Relaxed structures: LaNbO4

In LaNbO4, every La atom was replaced by Sc, Y or Lu. Each began in the structure of LaNbO4, and the atoms and the lattice relaxed within its symmetry.

LaNbO4 (Cmc21), relaxed in r2SCAN+rVV10 (our DFT code):
{"group": "Cmc2_1", "cell": {"a": 3.945, "b": 14.505, "c": 5.665}, "sites": [["La", "4a", 0, 0.1683, 0.016], ["Nb", "4a", 0, 0.4142, 0.9675], ["O", "4a", 0, 0.0852, 0.427], ["O", "4a", 0, 0.2991, 0.7593], ["O", "4a", 0, 0.337, 0.2317], ["O", "4a", 0, 0.4671, 0.6125]]}

LaNbO4 (Cmc21), relaxed in TM (VASP):
{"group": "Cmc2_1", "cell": {"a": 3.958, "b": 14.435, "c": 5.69}, "sites": [["La", "4a", 0, 0.1669, 0.0185], ["Nb", "4a", 0, 0.4135, 0.9693], ["O", "4a", 0, 0.0845, 0.426], ["O", "4a", 0, 0.2979, 0.7594], ["O", "4a", 0, 0.3365, 0.2327], ["O", "4a", 0, 0.4658, 0.6082]]}

ScNbO4 (Cmc21), relaxed in r2SCAN (our DFT code):
{"group": "Cmc2_1", "cell": {"a": 3.689, "b": 15.843, "c": 5.205}, "sites": [["Nb", "4a", 0, 0.4125, 0.9676], ["O", "4a", 0, 0.1071, 0.3582], ["O", "4a", 0, 0.2894, 0.7417], ["O", "4a", 0, 0.3326, 0.247], ["O", "4a", 0, 0.4899, 0.6442], ["Sc", "4a", 0, 0.2104, 0.0553]]}

ScNbO4 (Cmc21), relaxed in PBEsol (our DFT code):
{"group": "Cmc2_1", "cell": {"a": 3.671, "b": 15.889, "c": 5.183}, "sites": [["Nb", "4a", 0, 0.4115, 0.5343], ["O", "4a", 0, 0.1072, 0.1481], ["O", "4a", 0, 0.29, 0.7598], ["O", "4a", 0, 0.3307, 0.2545], ["O", "4a", 0, 0.494, 0.8428], ["Sc", "4a", 0, 0.2113, 0.4466]]}

ScNbO4 (Cmc21), relaxed in r2SCAN+rVV10 (our DFT code):
{"group": "Cmc2_1", "cell": {"a": 3.691, "b": 15.66, "c": 5.189}, "sites": [["Nb", "4a", 0, 0.413, 0.5316], ["O", "4a", 0, 0.1071, 0.1371], ["O", "4a", 0, 0.2894, 0.7574], ["O", "4a", 0, 0.3333, 0.2495], ["O", "4a", 0, 0.4858, 0.8658], ["Sc", "4a", 0, 0.2092, 0.4445]]}

ScNbO4 (Cmc21), relaxed in TM (VASP):
{"group": "Cmc2_1", "cell": {"a": 3.7, "b": 15.674, "c": 5.22}, "sites": [["Nb", "4a", 0, 0.4132, 0.9713], ["O", "4a", 0, 0.1067, 0.3641], ["O", "4a", 0, 0.2892, 0.7422], ["O", "4a", 0, 0.3341, 0.2531], ["O", "4a", 0, 0.4846, 0.63], ["Sc", "4a", 0, 0.2077, 0.0533]]}

ScNbO4 (Cmc21), relaxed in HSE06 (our DFT code):
{"group": "Cmc2_1", "cell": {"a": 3.676, "b": 15.88, "c": 5.196}, "sites": [["Nb", "4a", 0, 0.4121, 0.533], ["O", "4a", 0, 0.1066, 0.1442], ["O", "4a", 0, 0.29, 0.7588], ["O", "4a", 0, 0.3319, 0.2566], ["O", "4a", 0, 0.4932, 0.848], ["Sc", "4a", 0, 0.2109, 0.4454]]}

YNbO4 (Cmc21), relaxed in PBEsol (our DFT code):
{"group": "Cmc2_1", "cell": {"a": 3.822, "b": 15.113, "c": 5.394}, "sites": [["Nb", "4a", 0, 0.4149, 0.9691], ["O", "4a", 0, 0.0984, 0.4016], ["O", "4a", 0, 0.2973, 0.7448], ["O", "4a", 0, 0.3341, 0.2429], ["O", "4a", 0, 0.4761, 0.6236], ["Y", "4a", 0, 0.1931, 0.0321]]}

YNbO4 (Cmc21), relaxed in r2SCAN+rVV10 (our DFT code):
{"group": "Cmc2_1", "cell": {"a": 3.83, "b": 14.96, "c": 5.41}, "sites": [["Nb", "4a", 0, 0.4153, 0.9705], ["O", "4a", 0, 0.0968, 0.4055], ["O", "4a", 0, 0.2967, 0.7475], ["O", "4a", 0, 0.3355, 0.2442], ["O", "4a", 0, 0.4725, 0.6155], ["Y", "4a", 0, 0.1893, 0.0308]]}

YNbO4 (Cmc21), relaxed in TM (VASP):
{"group": "Cmc2_1", "cell": {"a": 3.839, "b": 14.892, "c": 5.446}, "sites": [["Nb", "4a", 0, 0.4153, 0.5274], ["O", "4a", 0, 0.0961, 0.0953], ["O", "4a", 0, 0.2954, 0.7517], ["O", "4a", 0, 0.3363, 0.2546], ["O", "4a", 0, 0.4706, 0.8902], ["Y", "4a", 0, 0.1876, 0.4669]]}

YNbO4 (Cmc21), relaxed in HSE06 (our DFT code):
{"group": "Cmc2_1", "cell": {"a": 3.813, "b": 15.227, "c": 5.414}, "sites": [["Nb", "4a", 0, 0.4153, 0.9699], ["O", "4a", 0, 0.0981, 0.4007], ["O", "4a", 0, 0.2981, 0.7449], ["O", "4a", 0, 0.3352, 0.2404], ["O", "4a", 0, 0.4785, 0.6275], ["Y", "4a", 0, 0.1936, 0.0305]]}

LuNbO4 (Cmc21), relaxed in r2SCAN+rVV10 (our DFT code):
{"group": "Cmc2_1", "cell": {"a": 3.786, "b": 15.205, "c": 5.338}, "sites": [["Lu", "4a", 0, 0.1969, 0.0364], ["Nb", "4a", 0, 0.4152, 0.9707], ["O", "4a", 0, 0.1005, 0.3948], ["O", "4a", 0, 0.2956, 0.7437], ["O", "4a", 0, 0.3343, 0.2467], ["O", "4a", 0, 0.4765, 0.6216]]}

LuNbO4 (Cmc21), relaxed in HSE06 (our DFT code):
{"group": "Cmc2_1", "cell": {"a": 3.779, "b": 15.419, "c": 5.366}, "sites": [["Lu", "4a", 0, 0.199, 0.0346], ["Nb", "4a", 0, 0.4149, 0.9699], ["O", "4a", 0, 0.1005, 0.3916], ["O", "4a", 0, 0.2971, 0.7421], ["O", "4a", 0, 0.334, 0.2415], ["O", "4a", 0, 0.4823, 0.6344]]}

YNbO4 (Cmc21), held on the lattice of LaNbO4, relaxed in r2SCAN (our DFT code):
{"group": "Cmc2_1", "cell": {"a": 3.947, "b": 14.638, "c": 5.683}, "sites": [["Nb", "4a", 0, 0.4153, 0.9657], ["O", "4a", 0, 0.0952, 0.4032], ["O", "4a", 0, 0.2955, 0.7497], ["O", "4a", 0, 0.3351, 0.2288], ["O", "4a", 0, 0.4729, 0.6185], ["Y", "4a", 0, 0.1903, 0.048]]}

YNbO4 (Cmc21), held on the lattice of LaNbO4, relaxed in PBEsol (our DFT code):
{"group": "Cmc2_1", "cell": {"a": 3.932, "b": 14.571, "c": 5.629}, "sites": [["Nb", "4a", 0, 0.4149, 0.5357], ["O", "4a", 0, 0.0957, 0.0972], ["O", "4a", 0, 0.2951, 0.7514], ["O", "4a", 0, 0.3342, 0.2693], ["O", "4a", 0, 0.4728, 0.8806], ["Y", "4a", 0, 0.1911, 0.4519]]}

YNbO4 (Cmc21), held on the lattice of LaNbO4, relaxed in r2SCAN+rVV10 (our DFT code):
{"group": "Cmc2_1", "cell": {"a": 3.945, "b": 14.503, "c": 5.665}, "sites": [["Nb", "4a", 0, 0.415, 0.9661], ["O", "4a", 0, 0.0944, 0.405], ["O", "4a", 0, 0.2949, 0.7507], ["O", "4a", 0, 0.3352, 0.231], ["O", "4a", 0, 0.4707, 0.6148], ["Y", "4a", 0, 0.1881, 0.0464]]}

YNbO4 (Cmc21), held on the lattice of LaNbO4, relaxed in TM (VASP):
{"group": "Cmc2_1", "cell": {"a": 3.957, "b": 14.436, "c": 5.69}, "sites": [["Nb", "4a", 0, 0.4147, 0.9683], ["O", "4a", 0, 0.0938, 0.4052], ["O", "4a", 0, 0.2936, 0.7516], ["O", "4a", 0, 0.3358, 0.233], ["O", "4a", 0, 0.4685, 0.6085], ["Y", "4a", 0, 0.1858, 0.0474]]}

YNbO4 (Cmc21), held on the lattice of LaNbO4, relaxed in HSE06 (our DFT code):
{"group": "Cmc2_1", "cell": {"a": 3.926, "b": 14.685, "c": 5.669}, "sites": [["Nb", "4a", 0, 0.4155, 0.9655], ["O", "4a", 0, 0.0956, 0.4013], ["O", "4a", 0, 0.2962, 0.7493], ["O", "4a", 0, 0.3352, 0.2262], ["O", "4a", 0, 0.4751, 0.6222], ["Y", "4a", 0, 0.1921, 0.0496]]}
